Tetragonal V5RuFe4 from first principles

This crystal was derived from Ti5RuFe4 (P4/mmm) by replacing Ti by V.

How was it computed?
VASP relaxed the cell in PBEsol, with PBE PAW potentials (V_sv, Fe, Ru_pv), a 500 eV cutoff, Gaussian smearing of 0.1 eV. A copy was also relaxed with the machine-learned potential SevenNet-l3i5.

Computing times, on virtual CPUs of a shared Intel Xeon server
Method | k-points | One run
PBEsol (VASP) | 10×10×2 | not given
MGGAC (VASP) | 10×10×2 | not given
SevenNet-l3i5 | n/a | 1 s on 1 CPU
PBEsol+DMFT (w2dynamics) | 12×12×2 | 23 min on 16 CPUs
One run is the wall time to compute the 10-atom cell from scratch, at fixed geometry with those k-points, plus any analysis of its bands, orbitals and charges, which differs between methods. DMFT's k-points and times are for primitive cells, which can have fewer atoms, and one run covers its bands and all the iterations of its loop.

The density of states is a broadened average over interpolated bands, and can be 20% or more from the value at the Fermi level itself. The spins were started parallel, and another order may lie lower.

Where are the atoms?
The crystal is tetragonal (P4/mmm). Its primitive cell in POSCAR format:
V5RuFe4
1.0
2.037 0 2.037
2.037 0 -2.037
0 14.2228 0
V Fe Ru
5 4 1
Direct
0 0 0
0 0 0.1955
0 0 0.8045
0 0 0.3903
0 0 0.6097
0.5 0.5 0.0973
0.5 0.5 0.9027
0.5 0.5 0.295
0.5 0.5 0.705
0.5 0.5 0.5

What does the calculation predict?
Property | PBEsol | SevenNet-l3i5
Formation energy (eV/atom) | −0.179 | −0.213
Spin moment per atom (μB) | 0.36 | n/a
Volume per atom (Å³) | 11.80 | 12.34
Bulk modulus (GPa) | n/a | 209
Density of states at E_F (states/eV per atom) | 1.28 | n/a

It has no band gap in PBEsol, and the states at the Fermi level are mainly V d and Fe d. Dynamical mean-field theory (PBEsol+DMFT in w2dynamics; U = 6.6 eV and J = 0.82 eV on Fe d; U = 4.7 eV and J = 0.62 eV on Ru d; U = 4.9 eV and J = 0.64 eV on V d) describes the paramagnet at 600 K. Such results depend on U and J. The paramagnet is a metal whose quasiparticles are damped, so its mass enhancement is rough. It has a mass enhancement of 1.8 and unscreened d moments of up to 0.8 μB.

What is known of its stability?
At 0 K, SevenNet-l3i5 finds it unstable, with imaginary vibration in a supercell of 40 atoms (down to 27i cm⁻¹).